Relaxed structures: VW2N3

The V and W atoms of VW2N3 were arranged in different patterns on the sites that they share. All patterns used one cell of 12 atoms with 6 of these sites, and the atoms and the lattice relaxed.

VW2N3 (R32), R32 order with 67% unlike pairs, relaxed in LDA (GPAW):
{"group": "R32", "cell": {"a": 4.836, "c": 8.268}, "sites": [["N", "9e", 0, 0.6648, 0.5], ["V", "3a", 0, 0, 0], ["W", "6c", 0, 0, 0.3312]]}

VW2N3 (R32), R32 order with 42% unlike pairs, relaxed in LDA (GPAW):
{"group": "R32", "cell": {"a": 4.843, "c": 16.515}, "sites": [["N", "18f", 0.0004, 0.3359, 0.082], ["V", "6c", 0, 0, 0.3338], ["W", "3a", 0, 0, 0], ["W", "3b", 0, 0, 0.5], ["W", "6c", 0, 0, 0.1683]]}
